Relaxed structures: MgHf2Ga9

In MgHf2Ga9, one Hf atom in 8 was replaced by Ti, Zr or Ta. All runs used one cell of 48 atoms, in which the atoms and the lattice relaxed.

MgHf2Ga9 (P4/mmm), relaxed in r2SCAN:
{"group": "P4/mmm", "cell": {"a": 4.059, "c": 12.428}, "sites": [["Ga", "1c", 0.5, 0.5, 0], ["Ga", "2e", 0, 0.5, 0.5], ["Ga", "2h", 0.5, 0.5, 0.3326], ["Ga", "4i", 0, 0.5, 0.1669], ["Hf", "2g", 0, 0, 0.3392], ["Mg", "1a", 0, 0, 0]]}

MgHf2Ga9 (P4/mmm), relaxed in PBEsol:
{"group": "P4/mmm", "cell": {"a": 4.047, "c": 12.379}, "sites": [["Ga", "1c", 0.5, 0.5, 0], ["Ga", "2e", 0, 0.5, 0.5], ["Ga", "2h", 0.5, 0.5, 0.3333], ["Ga", "4i", 0, 0.5, 0.168], ["Hf", "2g", 0, 0, 0.3398], ["Mg", "1a", 0, 0, 0]]}

Ti substituting for Hf in MgHf2Ga9 (P4/mmm), 1 in 8, relaxed in r2SCAN:
{"group": "I4mm", "cell": {"a": 8.102, "c": 24.805}, "sites": [["Ga", "8c", 0.2465, 0.2465, 0.1663], ["Ga", "8c", 0.2498, 0.2498, 0.3333], ["Ga", "8c", 0.2499, 0.2499, 0.0002], ["Ga", "8d", 0, 0.2445, 0.0852], ["Ga", "8d", 0, 0.2474, 0.2489], ["Ga", "8d", 0, 0.2497, 0.4162], ["Ga", "8d", 0, 0.25, 0.7495], ["Ga", "8d", 0, 0.2502, 0.5834], ["Ga", "8d", 0, 0.2504, 0.9167], ["Hf", "2a", 0, 0, 0.3299], ["Hf", "2a", 0, 0, 0.6688], ["Hf", "2a", 0, 0, 0.8299], ["Hf", "4b", 0, 0.5, 0.1693], ["Hf", "4b", 0, 0.5, 0.33], ["Mg", "2a", 0, 0, 0.4997], ["Mg", "2a", 0, 0, 0.9998], ["Mg", "4b", 0, 0.5, 0.001], ["Ti", "2a", 0, 0, 0.1723]]}

Ti substituting for Hf in MgHf2Ga9 (P4/mmm), 1 in 8, relaxed in PBEsol:
{"group": "I4mm", "cell": {"a": 8.076, "c": 24.717}, "sites": [["Ga", "8c", 0.2466, 0.2466, 0.1667], ["Ga", "8c", 0.2498, 0.2498, 0.3331], ["Ga", "8c", 0.2498, 0.2498, 0.0001], ["Ga", "8d", 0, 0.2446, 0.0857], ["Ga", "8d", 0, 0.2475, 0.2489], ["Ga", "8d", 0, 0.2497, 0.4157], ["Ga", "8d", 0, 0.25, 0.7495], ["Ga", "8d", 0, 0.2504, 0.5839], ["Ga", "8d", 0, 0.2505, 0.9161], ["Hf", "2a", 0, 0, 0.3297], ["Hf", "2a", 0, 0, 0.6692], ["Hf", "2a", 0, 0, 0.8297], ["Hf", "4b", 0, 0.5, 0.1696], ["Hf", "4b", 0, 0.5, 0.3296], ["Mg", "2a", 0, 0, 0.4998], ["Mg", "2a", 0, 0, 0.9998], ["Mg", "4b", 0, 0.5, 0.0009], ["Ti", "2a", 0, 0, 0.1725]]}

Zr substituting for Hf in MgHf2Ga9 (P4/mmm), 1 in 8, relaxed in r2SCAN:
{"group": "I4mm", "cell": {"a": 8.122, "c": 24.865}, "sites": [["Ga", "8c", 0.2491, 0.2491, 0.6663], ["Ga", "8c", 0.2499, 0.2499, 0.5], ["Ga", "8c", 0.2499, 0.2499, 0.8337], ["Ga", "8d", 0, 0.2494, 0.9166], ["Ga", "8d", 0, 0.2495, 0.4165], ["Ga", "8d", 0, 0.25, 0.7501], ["Ga", "8d", 0, 0.25, 0.5834], ["Ga", "8d", 0, 0.2509, 0.2503], ["Ga", "8d", 0, 0.2516, 0.083], ["Hf", "2a", 0, 0, 0.3303], ["Hf", "2a", 0, 0, 0.6697], ["Hf", "2a", 0, 0, 0.8305], ["Hf", "4b", 0, 0.5, 0.1696], ["Hf", "4b", 0, 0.5, 0.3307], ["Mg", "2a", 0, 0, 0.0005], ["Mg", "2a", 0, 0, 0.5001], ["Mg", "4b", 0, 0.5, 0.4994], ["Zr", "2a", 0, 0, 0.1697]]}

Zr substituting for Hf in MgHf2Ga9 (P4/mmm), 1 in 8, relaxed in PBEsol:
{"group": "I4mm", "cell": {"a": 8.096, "c": 24.764}, "sites": [["Ga", "8c", 0.2493, 0.2493, 0.6666], ["Ga", "8c", 0.2498, 0.2498, 0.4999], ["Ga", "8c", 0.2499, 0.2499, 0.8334], ["Ga", "8d", 0, 0.2496, 0.916], ["Ga", "8d", 0, 0.2496, 0.416], ["Ga", "8d", 0, 0.25, 0.7501], ["Ga", "8d", 0, 0.25, 0.5839], ["Ga", "8d", 0, 0.2508, 0.2503], ["Ga", "8d", 0, 0.2513, 0.0837], ["Hf", "2a", 0, 0, 0.33], ["Hf", "2a", 0, 0, 0.6698], ["Hf", "2a", 0, 0, 0.8302], ["Hf", "4b", 0, 0.5, 0.1699], ["Hf", "4b", 0, 0.5, 0.3304], ["Mg", "2a", 0, 0, 0.0004], ["Mg", "2a", 0, 0, 0.5001], ["Mg", "4b", 0, 0.5, 0.4995], ["Zr", "2a", 0, 0, 0.17]]}

Ta substituting for Hf in MgHf2Ga9 (P4/mmm), 1 in 8, relaxed in r2SCAN:
{"group": "I4mm", "cell": {"a": 8.074, "c": 25.035}, "sites": [["Ga", "8c", 0.2474, 0.2474, 0.1661], ["Ga", "8c", 0.2499, 0.2499, 0.3336], ["Ga", "8c", 0.2499, 0.2499, 0.0001], ["Ga", "8d", 0, 0.2439, 0.0853], ["Ga", "8d", 0, 0.2484, 0.4159], ["Ga", "8d", 0, 0.2499, 0.7494], ["Ga", "8d", 0, 0.2499, 0.9163], ["Ga", "8d", 0, 0.25, 0.2498], ["Ga", "8d", 0, 0.2508, 0.5834], ["Hf", "2a", 0, 0, 0.3295], ["Hf", "2a", 0, 0, 0.6688], ["Hf", "2a", 0, 0, 0.8292], ["Hf", "4b", 0, 0.5, 0.1696], ["Hf", "4b", 0, 0.5, 0.3299], ["Mg", "2a", 0, 0, 0.5], ["Mg", "2a", 0, 0, 0.9994], ["Mg", "4b", 0, 0.5, 0.0002], ["Ta", "2a", 0, 0, 0.1744]]}

Ta substituting for Hf in MgHf2Ga9 (P4/mmm), 1 in 8, relaxed in PBEsol:
{"group": "I4mm", "cell": {"a": 8.039, "c": 25.014}, "sites": [["Ga", "8c", 0.2475, 0.2475, 0.1665], ["Ga", "8c", 0.25, 0.25, 0.3332], ["Ga", "8c", 0.25, 0.25, 0], ["Ga", "8d", 0, 0.2443, 0.0857], ["Ga", "8d", 0, 0.2485, 0.4154], ["Ga", "8d", 0, 0.2499, 0.7494], ["Ga", "8d", 0, 0.25, 0.2498], ["Ga", "8d", 0, 0.2502, 0.9158], ["Ga", "8d", 0, 0.2509, 0.5839], ["Hf", "2a", 0, 0, 0.3292], ["Hf", "2a", 0, 0, 0.6691], ["Hf", "2a", 0, 0, 0.829], ["Hf", "4b", 0, 0.5, 0.1699], ["Hf", "4b", 0, 0.5, 0.3296], ["Mg", "2a", 0, 0, 0.5001], ["Mg", "2a", 0, 0, 0.9994], ["Mg", "4b", 0, 0.5, 0.0002], ["Ta", "2a", 0, 0, 0.1744]]}
